Orthorhombic WNiGe from first principles

This crystal was derived from NbNiGe (Pnma) by replacing Nb by W.

Structure relaxed by r2SCAN in our DFT code. Also run on that structure: LDA (GPAW). Relaxed separately: the hybrid HSE06 (our DFT code) and PBEsol (our DFT code).

Computing times, on virtual CPUs of a shared AMD EPYC server
Method | k-points | One run
r2SCAN (our DFT code) | 5×9×5 | 66 s on 1 CPU
r2SCAN (VASP) | 5×9×5 | not given
PBEsol (our DFT code) | 5×9×5 | 52 s on 1 CPU
LDA (GPAW) | 5×9×5 | not given
r2SCAN-L (VASP) | 5×9×5 | not given
r2SCAN (our DFT code, second run) | 5×9×5 | 49 s on 1 CPU
HSE06 (our DFT code) | 5×9×5 | 1.7 min on 8 CPUs
One run is the wall time to compute the 12-atom cell from scratch, at fixed geometry with those k-points, plus any analysis of its bands, orbitals and charges, which differs between methods.

The properties listed below are for a state with no moment on Ni. HSE06 tends to make a metal's bands too wide and its moments too large, so a GGA is often nearer to measurement. The density of states is a broadened average over interpolated bands, and can be 20% or more from the value at the Fermi level itself.

The crystal is orthorhombic (Pnma). Its primitive cell in POSCAR format:
WNiGe
1.0
6.2228 0 0
0 3.6041 0
0 0 7.1757
Ni Ge W
4 4 4
Direct
0.6637 0.25 0.0737
0.3363 0.75 0.9263
0.8363 0.75 0.5737
0.1637 0.25 0.4263
0.794 0.25 0.3755
0.206 0.75 0.6245
0.706 0.75 0.8755
0.294 0.25 0.1245
0.5176 0.25 0.6541
0.4824 0.75 0.3459
0.9824 0.75 0.1541
0.0176 0.25 0.8459

Property | Method and value
Formation energy (eV/atom) | r2SCAN gives −0.006, HSE06 gives −0.044, PBEsol gives −0.097
Volume per atom (Å³) | r2SCAN gives 13.41, HSE06 gives 13.36, PBEsol gives 13.26
Density of states within 0.4 eV of E_F (states/eV per atom) | r2SCAN gives 0.43, HSE06 gives 0.29, PBEsol gives 0.49, LDA gives 0.49

It has no band gap in r2SCAN, and the states at the Fermi level are mainly W d and Ni d. It has none in HSE06 either. The machine-learned potential SevenNet-0 has no result, as it relaxes the crystal to another structure.